Relaxed structures: LaScRu

In LaScRu, every Ru atom was replaced by Rh, Os or Ir. Each began in the structure of LaScRu, and the atoms and the lattice relaxed within its symmetry.

LaScRu (P4/nmm), relaxed in r2SCAN (our DFT code):
{"group": "P4/nmm", "origin": 2, "cell": {"a": 4.677, "c": 6.423}, "sites": [["La", "2c", 0.25, 0.25, 0.6145], ["Ru", "2c", 0.25, 0.25, 0.2361], ["Sc", "2a", 0.25, 0.75, 0]]}

LaScRu (P4/nmm), relaxed in PBEsol (our DFT code):
{"group": "P4/nmm", "origin": 2, "cell": {"a": 4.561, "c": 6.487}, "sites": [["La", "2c", 0.25, 0.25, 0.6191], ["Ru", "2c", 0.25, 0.25, 0.2378], ["Sc", "2a", 0.25, 0.75, 0]]}

LaScRu (P4/nmm), relaxed in rSCAN (VASP):
{"group": "P4/nmm", "origin": 2, "cell": {"a": 4.657, "c": 6.478}, "sites": [["La", "2c", 0.25, 0.25, 0.6161], ["Ru", "2c", 0.25, 0.25, 0.2351], ["Sc", "2a", 0.25, 0.75, 0]]}

LaScRu (P4/nmm), relaxed in MS-B86bl (VASP):
{"group": "P4/nmm", "origin": 2, "cell": {"a": 4.654, "c": 6.528}, "sites": [["La", "2c", 0.25, 0.25, 0.6158], ["Ru", "2c", 0.25, 0.25, 0.2372], ["Sc", "2a", 0.25, 0.75, 0]]}

LaScRu (P4/nmm), relaxed in HSE06 (our DFT code):
{"group": "P4/nmm", "origin": 2, "cell": {"a": 4.67, "c": 6.413}, "sites": [["La", "2c", 0.25, 0.25, 0.6137], ["Ru", "2c", 0.25, 0.25, 0.2387], ["Sc", "2a", 0.25, 0.75, 0]]}

LaScRu (P4/nmm), relaxed in HSE12 (our DFT code):
{"group": "P4/nmm", "origin": 2, "cell": {"a": 4.676, "c": 6.39}, "sites": [["La", "2c", 0.25, 0.25, 0.6133], ["Ru", "2c", 0.25, 0.25, 0.2392], ["Sc", "2a", 0.25, 0.75, 0]]}

LaScRh (P4/nmm), unstable to distortion according to a learned potential, relaxed in PBEsol (our DFT code) (doubtful: two programs disagree under PBEsol):
{"group": "P4/nmm", "origin": 2, "cell": {"a": 4.589, "c": 6.559}, "sites": [["La", "2c", 0.25, 0.25, 0.6237], ["Rh", "2c", 0.25, 0.25, 0.2233], ["Sc", "2a", 0.25, 0.75, 0]]}

LaScRh (P4/nmm), unstable to distortion according to a learned potential, relaxed in rSCAN (VASP):
{"group": "P4/nmm", "origin": 2, "cell": {"a": 4.679, "c": 6.558}, "sites": [["La", "2c", 0.25, 0.25, 0.6222], ["Rh", "2c", 0.25, 0.25, 0.2215], ["Sc", "2a", 0.25, 0.75, 0]]}

LaScRh (P4/nmm), unstable to distortion according to a learned potential, relaxed in HSE06 (our DFT code):
{"group": "P4/nmm", "origin": 2, "cell": {"a": 4.693, "c": 6.535}, "sites": [["La", "2c", 0.25, 0.25, 0.6209], ["Rh", "2c", 0.25, 0.25, 0.2233], ["Sc", "2a", 0.25, 0.75, 0]]}

LaScRh (P4/nmm), unstable to distortion according to a learned potential, relaxed in HSE12 (our DFT code):
{"group": "P4/nmm", "origin": 2, "cell": {"a": 4.718, "c": 6.462}, "sites": [["La", "2c", 0.25, 0.25, 0.6207], ["Rh", "2c", 0.25, 0.25, 0.2246], ["Sc", "2a", 0.25, 0.75, 0]]}

LaScRh (P4/nmm), unstable to distortion according to a learned potential, relaxed in vdW-DF2 (SIESTA) (doubtful: it relaxed to a cell whose proportions differ from the given one's by over 8%):
{"group": "P4/nmm", "origin": 2, "cell": {"a": 4.693, "c": 7.041}, "sites": [["La", "2c", 0.25, 0.25, 0.628], ["Rh", "2c", 0.25, 0.25, 0.2118], ["Sc", "2a", 0.25, 0.75, 0]]}

LaScOs (P4/nmm), relaxed in PBEsol (our DFT code) (doubtful: two programs disagree under PBEsol):
{"group": "P4/nmm", "origin": 2, "cell": {"a": 4.448, "c": 6.835}, "sites": [["La", "2c", 0.25, 0.25, 0.6274], ["Os", "2c", 0.25, 0.25, 0.2335], ["Sc", "2a", 0.25, 0.75, 0]]}

LaScOs (P4/nmm), relaxed in rSCAN (VASP):
{"group": "P4/nmm", "origin": 2, "cell": {"a": 4.568, "c": 6.72}, "sites": [["La", "2c", 0.25, 0.25, 0.6217], ["Os", "2c", 0.25, 0.25, 0.2308], ["Sc", "2a", 0.25, 0.75, 0]]}

LaScOs (P4/nmm), relaxed in MS-B86bl (VASP):
{"group": "P4/nmm", "origin": 2, "cell": {"a": 4.525, "c": 6.864}, "sites": [["La", "2c", 0.25, 0.25, 0.6236], ["Os", "2c", 0.25, 0.25, 0.2337], ["Sc", "2a", 0.25, 0.75, 0]]}

LaScOs (P4/nmm), relaxed in HSE06 (our DFT code):
{"group": "P4/nmm", "origin": 2, "cell": {"a": 4.551, "c": 6.742}, "sites": [["La", "2c", 0.25, 0.25, 0.6216], ["Os", "2c", 0.25, 0.25, 0.2327], ["Sc", "2a", 0.25, 0.75, 0]]}

LaScOs (P4/nmm), relaxed in HSE12 (our DFT code):
{"group": "P4/nmm", "origin": 2, "cell": {"a": 4.557, "c": 6.721}, "sites": [["La", "2c", 0.25, 0.25, 0.6209], ["Os", "2c", 0.25, 0.25, 0.2329], ["Sc", "2a", 0.25, 0.75, 0]]}

LaScIr (P4/nmm), relaxed in PBEsol (our DFT code):
{"group": "P4/nmm", "origin": 2, "cell": {"a": 4.536, "c": 6.715}, "sites": [["Ir", "2c", 0.25, 0.25, 0.2252], ["La", "2c", 0.25, 0.25, 0.6296], ["Sc", "2a", 0.25, 0.75, 0]]}

LaScIr (P4/nmm), relaxed in rSCAN (VASP):
{"group": "P4/nmm", "origin": 2, "cell": {"a": 4.62, "c": 6.705}, "sites": [["Ir", "2c", 0.25, 0.25, 0.2228], ["La", "2c", 0.25, 0.25, 0.6276], ["Sc", "2a", 0.25, 0.75, 0]]}

LaScIr (P4/nmm), relaxed in HSE06 (our DFT code):
{"group": "P4/nmm", "origin": 2, "cell": {"a": 4.63, "c": 6.704}, "sites": [["Ir", "2c", 0.25, 0.25, 0.2218], ["La", "2c", 0.25, 0.25, 0.626], ["Sc", "2a", 0.25, 0.75, 0]]}

LaScIr (P4/nmm), relaxed in HSE12 (our DFT code):
{"group": "P4/nmm", "origin": 2, "cell": {"a": 4.648, "c": 6.653}, "sites": [["Ir", "2c", 0.25, 0.25, 0.2219], ["La", "2c", 0.25, 0.25, 0.6255], ["Sc", "2a", 0.25, 0.75, 0]]}

LaScIr (P4/nmm), relaxed in vdW-DF2 (SIESTA):
{"group": "P4/nmm", "origin": 2, "cell": {"a": 4.65, "c": 7.075}, "sites": [["Ir", "2c", 0.25, 0.25, 0.2194], ["La", "2c", 0.25, 0.25, 0.6332], ["Sc", "2a", 0.25, 0.75, 0]]}
